Relaxed structures: Ba2AuCu

A uniaxial stress strained Ba2AuCu along [1-100]. Positive strain is tensile. The atoms and the rest of the lattice relaxed, so that the only stress is the imposed one.

Ba2AuCu (R3m), relaxed in HSEsol (our DFT code):
{"group": "R3m", "cell": {"a": 4.62, "c": 24.238}, "sites": [["Au", "3a", 0, 0, 0.249], ["Ba", "3a", 0, 0, 0.833], ["Ba", "3a", 0, 0, 0.9986], ["Cu", "3a", 0, 0, 0.5827]]}

Ba2AuCu (R3m), relaxed in optB88-vdW (CP2K):
{"group": "R3m", "cell": {"a": 4.655, "c": 24.347}, "sites": [["Au", "3a", 0, 0, 0.2491], ["Ba", "3a", 0, 0, 0.001], ["Ba", "3a", 0, 0, 0.8307], ["Cu", "3a", 0, 0, 0.5826]]}

Ba2AuCu (R3m), -2.4% uniaxial strain along [1-100], relaxed in r2SCAN (our DFT code):
{"group": "Cm", "cell": {"a": 7.804, "b": 4.665, "c": 8.789, "beta": 108.29}, "sites": [["Au", "2a", 0.248, 0, 0.7471], ["Ba", "2a", 0.0034, 0, 0.9962], ["Ba", "2a", 0.3271, 0.5, 0.4986], ["Cu", "2a", 0.0848, 0.5, 0.748]]}

Ba2AuCu (R3m), -2.4% uniaxial strain along [1-100], relaxed in PBEsol (our DFT code):
{"group": "Cm", "cell": {"a": 7.689, "b": 4.598, "c": 8.52, "beta": 108.33}, "sites": [["Au", "2a", 0.2477, 0, 0.747], ["Ba", "2a", 0.0032, 0, 0.9991], ["Ba", "2a", 0.3271, 0.5, 0.4957], ["Cu", "2a", 0.0853, 0.5, 0.748]]}

Ba2AuCu (R3m), -2.4% uniaxial strain along [1-100], relaxed in HSE06 (our DFT code):
{"group": "Cm", "cell": {"a": 7.944, "b": 4.743, "c": 8.701, "beta": 108.73}, "sites": [["Au", "2a", 0.2476, 0, 0.747], ["Ba", "2a", 0.0031, 0, 0.996], ["Ba", "2a", 0.328, 0.5, 0.4988], ["Cu", "2a", 0.0846, 0.5, 0.7481]]}

Ba2AuCu (R3m), -2.4% uniaxial strain along [1-100], relaxed in HSEsol (our DFT code):
{"group": "Cm", "cell": {"a": 7.811, "b": 4.665, "c": 8.575, "beta": 108.72}, "sites": [["Au", "2a", 0.2476, 0, 0.747], ["Ba", "2a", 0.0034, 0, 0.9968], ["Ba", "2a", 0.3274, 0.5, 0.4981], ["Cu", "2a", 0.0848, 0.5, 0.7481]]}

Ba2AuCu (R3m), -1.2% uniaxial strain along [1-100], relaxed in r2SCAN (our DFT code):
{"group": "Cm", "cell": {"a": 7.9, "b": 4.64, "c": 8.752, "beta": 107.94}, "sites": [["Au", "2a", 0.2485, 0, 0.7471], ["Ba", "2a", 0.0004, 0, 0.9958], ["Ba", "2a", 0.3306, 0.5, 0.499], ["Cu", "2a", 0.0837, 0.5, 0.748]]}

Ba2AuCu (R3m), -1.2% uniaxial strain along [1-100], relaxed in PBEsol (our DFT code):
{"group": "Cm", "cell": {"a": 7.783, "b": 4.573, "c": 8.488, "beta": 108.15}, "sites": [["Au", "2a", 0.2484, 0, 0.747], ["Ba", "2a", 0.001, 0, 0.9987], ["Ba", "2a", 0.33, 0.5, 0.4961], ["Cu", "2a", 0.0839, 0.5, 0.748]]}

Ba2AuCu (R3m), -1.2% uniaxial strain along [1-100], relaxed in HSE06 (our DFT code):
{"group": "Cm", "cell": {"a": 8.041, "b": 4.722, "c": 8.666, "beta": 108.46}, "sites": [["Au", "2a", 0.2484, 0, 0.747], ["Ba", "2a", 0.0004, 0, 0.9954], ["Ba", "2a", 0.3309, 0.5, 0.4994], ["Cu", "2a", 0.0836, 0.5, 0.7481]]}

Ba2AuCu (R3m), -1.2% uniaxial strain along [1-100], relaxed in HSEsol (our DFT code):
{"group": "Cm", "cell": {"a": 7.906, "b": 4.643, "c": 8.537, "beta": 108.44}, "sites": [["Au", "2a", 0.2484, 0, 0.747], ["Ba", "2a", 0.0007, 0, 0.9962], ["Ba", "2a", 0.3306, 0.5, 0.4986], ["Cu", "2a", 0.0837, 0.5, 0.748]]}

Ba2AuCu (R3m), +1.2% uniaxial strain along [1-100], relaxed in r2SCAN (our DFT code):
{"group": "Cm", "cell": {"a": 8.092, "b": 4.594, "c": 8.699, "beta": 107.67}, "sites": [["Au", "2a", 0.2506, 0.5, 0.253], ["Ba", "2a", 0.0034, 0, 0.005], ["Ba", "2a", 0.1645, 0, 0.5001], ["Cu", "2a", 0.4182, 0, 0.252]]}

Ba2AuCu (R3m), +1.2% uniaxial strain along [1-100], relaxed in PBEsol (our DFT code):
{"group": "Cm", "cell": {"a": 7.973, "b": 4.525, "c": 8.443, "beta": 108.06}, "sites": [["Au", "2a", 0.2505, 0.5, 0.253], ["Ba", "2a", 0.0017, 0, 0.0021], ["Ba", "2a", 0.1661, 0, 0.503], ["Cu", "2a", 0.4185, 0, 0.2519]]}

Ba2AuCu (R3m), +1.2% uniaxial strain along [1-100], relaxed in HSE06 (our DFT code):
{"group": "Cm", "cell": {"a": 8.237, "b": 4.676, "c": 8.617, "beta": 108.2}, "sites": [["Au", "2a", 0.2505, 0.5, 0.253], ["Ba", "2a", 0.0035, 0, 0.0053], ["Ba", "2a", 0.1647, 0, 0.4998], ["Cu", "2a", 0.4181, 0, 0.2519]]}

Ba2AuCu (R3m), +1.2% uniaxial strain along [1-100], relaxed in HSEsol (our DFT code):
{"group": "Cm", "cell": {"a": 8.099, "b": 4.597, "c": 8.487, "beta": 108.18}, "sites": [["Au", "2a", 0.2505, 0.5, 0.253], ["Ba", "2a", 0.0031, 0, 0.0046], ["Ba", "2a", 0.1649, 0, 0.5005], ["Cu", "2a", 0.4182, 0, 0.252]]}

Ba2AuCu (R3m), +2.4% uniaxial strain along [1-100], relaxed in r2SCAN (our DFT code):
{"group": "Cm", "cell": {"a": 8.188, "b": 4.572, "c": 8.675, "beta": 107.64}, "sites": [["Au", "2a", 0.2503, 0.5, 0.253], ["Ba", "2a", 0.0048, 0, 0.0054], ["Ba", "2a", 0.1626, 0, 0.4998], ["Cu", "2a", 0.419, 0, 0.2519]]}

Ba2AuCu (R3m), +2.4% uniaxial strain along [1-100], relaxed in PBEsol (our DFT code):
{"group": "Cm", "cell": {"a": 8.067, "b": 4.502, "c": 8.414, "beta": 107.97}, "sites": [["Au", "2a", 0.25, 0.5, 0.253], ["Ba", "2a", 0.0035, 0, 0.0024], ["Ba", "2a", 0.1637, 0, 0.5028], ["Cu", "2a", 0.4195, 0, 0.2519]]}

Ba2AuCu (R3m), +2.4% uniaxial strain along [1-100], relaxed in HSE06 (our DFT code):
{"group": "Cm", "cell": {"a": 8.335, "b": 4.654, "c": 8.604, "beta": 108.19}, "sites": [["Au", "2a", 0.2501, 0.5, 0.253], ["Ba", "2a", 0.0047, 0, 0.0056], ["Ba", "2a", 0.1632, 0, 0.4995], ["Cu", "2a", 0.4188, 0, 0.2519]]}

Ba2AuCu (R3m), +2.4% uniaxial strain along [1-100], relaxed in HSEsol (our DFT code):
{"group": "Cm", "cell": {"a": 8.195, "b": 4.575, "c": 8.47, "beta": 108.16}, "sites": [["Au", "2a", 0.25, 0.5, 0.253], ["Ba", "2a", 0.0045, 0, 0.005], ["Ba", "2a", 0.1632, 0, 0.5002], ["Cu", "2a", 0.419, 0, 0.2519]]}

Ba2AuCu (R3m), +2.4% uniaxial strain along [1-100], relaxed in optB88-vdW (CP2K):
{"group": "Cm", "cell": {"a": 8.256, "b": 4.614, "c": 8.5, "beta": 108.37}, "sites": [["Au", "2a", 0.2503, 0.5, 0.2529], ["Ba", "2a", 0.0014, 0, 0.9978], ["Ba", "2a", 0.166, 0, 0.5074], ["Cu", "2a", 0.4191, 0, 0.252]]}

Ba2AuCu (R3m), +2.4% uniaxial strain along [1-100], other dimensions held, relaxed in r2SCAN (our DFT code):
{"group": "Cm", "cell": {"a": 8.188, "b": 4.617, "c": 8.744, "beta": 108.19}, "sites": [["Au", "2a", 0.2505, 0.5, 0.253], ["Ba", "2a", 0.0028, 0, 0.0072], ["Ba", "2a", 0.1649, 0, 0.498], ["Cu", "2a", 0.4185, 0, 0.2519]]}

Ba2AuCu (R3m), +2.4% uniaxial strain along [1-100], other dimensions held, relaxed in PBEsol (our DFT code):
{"group": "Cm", "cell": {"a": 8.067, "b": 4.549, "c": 8.485, "beta": 108.48}, "sites": [["Au", "2a", 0.2504, 0.5, 0.253], ["Ba", "2a", 0.0019, 0, 0.0045], ["Ba", "2a", 0.1657, 0, 0.5007], ["Cu", "2a", 0.4187, 0, 0.2519]]}

Ba2AuCu (R3m), +2.4% uniaxial strain along [1-100], other dimensions held, relaxed in HSE06 (our DFT code):
{"group": "Cm", "cell": {"a": 8.335, "b": 4.699, "c": 8.659, "beta": 108.71}, "sites": [["Au", "2a", 0.2504, 0.5, 0.253], ["Ba", "2a", 0.0028, 0, 0.007], ["Ba", "2a", 0.1652, 0, 0.4982], ["Cu", "2a", 0.4183, 0, 0.2519]]}

Ba2AuCu (R3m), +2.4% uniaxial strain along [1-100], other dimensions held, relaxed in HSEsol (our DFT code):
{"group": "Cm", "cell": {"a": 8.195, "b": 4.62, "c": 8.529, "beta": 108.68}, "sites": [["Au", "2a", 0.2503, 0.5, 0.253], ["Ba", "2a", 0.0027, 0, 0.0066], ["Ba", "2a", 0.1653, 0, 0.4986], ["Cu", "2a", 0.4184, 0, 0.252]]}
